Tetragonal Rb2MgI4 from first principles

This crystal was modelled from Cs2MgI4 (I4/mmm) by replacing Cs by Rb.

We optimised the atoms and lattice with plane-wave r2SCAN in our DFT code, keeping the symmetry. We then ran the hybrid HSE06 (our DFT code) on the result. For comparison we relaxed it with PBEsol (VASP).

Computing times, on virtual CPUs of a shared AMD EPYC server
Method | k-points | One run
r2SCAN (our DFT code) | 4×4×4 | 35 s on 1 CPU
PBEsol (VASP) | 4×4×4 | not given
LAK (VASP) | 4×4×4 | not given
TASK (VASP) | 4×4×4 | not given
ωB97X (VASP) | 3×3×3 | not given
HSE06 (our DFT code) | 3×3×3 | 23 s on 2 CPUs
HSE06+BSE (VASP) | 4×4×4 | not given
One run is the wall time to compute the 7-atom cell from scratch, at fixed geometry with those k-points, plus any analysis of its bands, orbitals and charges, which differs between methods. The time of a method with +BSE in its name includes its semilocal bands and screening, but not the run whose gap it borrows.

Spin-orbit coupling is left out of the properties listed below, though the crystal holds I. The formation energy's elemental references include the I2 molecule.

The crystal is tetragonal (I4/mmm). Its primitive cell in POSCAR format:
Rb2MgI4
1.0
0 -5.8172 0
-5.8172 0 0
2.9086 -2.9086 -9.1151
Mg I Rb
1 4 2
Direct
0 0 0
0.5 0 0
0 0.5 0
0.1604 0.8396 0.6791
0.8396 0.1604 0.3209
0.3611 0.6389 0.2777
0.6389 0.3611 0.7223

Mg has 6 I at 2.91 to 2.92 Å.

Band gap (eV): r2SCAN gives 3.21, HSE06 gives 3.53, PBEsol gives 2.64
Formation energy (eV/atom): r2SCAN gives −1.624, PBEsol gives −1.458
Volume per atom (Å³): r2SCAN gives 44.06, PBEsol gives 42.49
Bulk modulus (GPa): PBEsol gives 14
Harmonic-mean electron mass (m_e): PBEsol gives 0.702
Harmonic-mean hole mass (m_e): r2SCAN gives 1.46, PBEsol gives 1.34

In r2SCAN the gap is indirect; the valence edge is mainly I p; the conduction edge is mainly Mg s. ωB97X typically makes a semiconductor's gap 4.2 eV too wide. The hybrid ωB97X in the program VASP disagrees on the band gap, giving 8.03 eV. All-electron LDA in the program FLEUR disagrees on the harmonic-mean electron mass, giving 0.397 m_e. Excitons were added by the Bethe-Salpeter equation (HSE06+BSE, in VASP), on r2SCAN bands moved rigidly to the gap of HSE06. In tests, such excitons' binding energies lay 10 to 90% above those of published calculations. The ions are held still. In a polar crystal their screening weakens the real binding, at times severalfold if it is well under 1 eV. The equation's k-mesh and limited bands can put its refractive index 5% off, or 10% near the absorption edge. HSE06's gap is often 1 to 3 eV too narrow in a wide-gap crystal, and about 1 eV in a thin film, which puts the excitons too low by as much, and an index up to 15% too high. In HSE06+BSE, the lowest direct exciton's binding energy is 0.83 eV, the lowest bright exciton's energy is 3.01 eV and the mean refractive index at 589 nm is 2.07. The binding energy counts from the smallest direct gap, and that exciton is bright.

At 0 K, r2SCAN finds no imaginary vibration at the zone centre, though PBEsol finds a vibration that is very soft or unstable.